Relaxed structures: Sn3S5Se

In Sn3S5Se, one S atom in 20 (site 1 of 5) was replaced by P, Cl or As. All runs used one cell of 36 atoms, in which the atoms and the lattice relaxed.

P substituting for S (site 1 of 5) in Sn3S5Se (P3m1), 1 in 20, spin-polarized, relaxed in PBE+D3(BJ) (VASP):
{"group": "P3m1", "cell": {"a": 7.366, "c": 17.737}, "sites": [["P", "1a", 0, 0, 0.0952], ["S", "1a", 0, 0, 0.4167], ["S", "1a", 0, 0, 0.7454], ["S", "1c", "2/3", "1/3", 0.2507], ["S", "1c", "2/3", "1/3", 0.579], ["S", "3d", 0.0007, 0.5003, 0.0905], ["S", "3d", 0.1666, 0.3333, 0.2506], ["S", "3d", 0.1669, 0.3338, 0.5793], ["S", "3d", 0.5001, 0.0002, 0.4167], ["S", "3d", 0.5004, 0.0008, 0.7454], ["Se", "1c", "2/3", "1/3", 0.9168], ["Se", "3d", 0.1709, 0.3417, 0.9107], ["Sn", "1b", "1/3", "2/3", 0.0086], ["Sn", "1b", "1/3", "2/3", 0.3337], ["Sn", "1b", "1/3", "2/3", 0.6626], ["Sn", "3d", 0.3257, 0.1629, 0.0084], ["Sn", "3d", 0.3334, 0.1667, 0.3336], ["Sn", "3d", 0.3335, 0.1667, 0.662]]}

Cl substituting for S (site 1 of 5) in Sn3S5Se (P3m1), 1 in 20, relaxed in PBE+D3(BJ) (VASP):
{"group": "P3m1", "cell": {"a": 7.411, "c": 17.602}, "sites": [["Cl", "1a", 0, 0, 0.0939], ["S", "1a", 0, 0, 0.4192], ["S", "1a", 0, 0, 0.7463], ["S", "1c", "2/3", "1/3", 0.2527], ["S", "1c", "2/3", "1/3", 0.5795], ["S", "3d", 0.0016, 0.5008, 0.7461], ["S", "3d", 0.1664, 0.3327, 0.5791], ["S", "3d", 0.167, 0.3341, 0.2527], ["S", "3d", 0.5, 0.0001, 0.4195], ["S", "3d", 0.5021, 0.0042, 0.0895], ["Se", "1c", "2/3", "1/3", 0.9043], ["Se", "3d", 0.1662, 0.3325, 0.9133], ["Sn", "1b", "1/3", "2/3", 0.0077], ["Sn", "1b", "1/3", "2/3", 0.3364], ["Sn", "1b", "1/3", "2/3", 0.6615], ["Sn", "3d", 0.3331, 0.1665, 0.6625], ["Sn", "3d", 0.3335, 0.1667, 0.3361], ["Sn", "3d", 0.3474, 0.1737, 0.0008]]}

As substituting for S (site 1 of 5) in Sn3S5Se (P3m1), 1 in 20, spin-polarized, relaxed in PBE+D3(BJ) (VASP):
{"group": "P3m1", "cell": {"a": 7.382, "c": 17.726}, "sites": [["As", "1a", 0, 0, 0.1025], ["S", "1a", 0, 0, 0.4169], ["S", "1a", 0, 0, 0.7452], ["S", "1c", "2/3", "1/3", 0.251], ["S", "1c", "2/3", "1/3", 0.5791], ["S", "3d", 0.0001, 0.5001, 0.0896], ["S", "3d", 0.1668, 0.3337, 0.5792], ["S", "3d", 0.1671, 0.3341, 0.2511], ["S", "3d", 0.5003, 0.0006, 0.7451], ["S", "3d", 0.5004, 0.0009, 0.4172], ["Se", "1c", "2/3", "1/3", 0.9155], ["Se", "3d", 0.1709, 0.3418, 0.9105], ["Sn", "1b", "1/3", "2/3", 0.0081], ["Sn", "1b", "1/3", "2/3", 0.3349], ["Sn", "1b", "1/3", "2/3", 0.6624], ["Sn", "3d", 0.3279, 0.1639, 0.006], ["Sn", "3d", 0.3334, 0.1667, 0.662], ["Sn", "3d", 0.3335, 0.1668, 0.334]]}
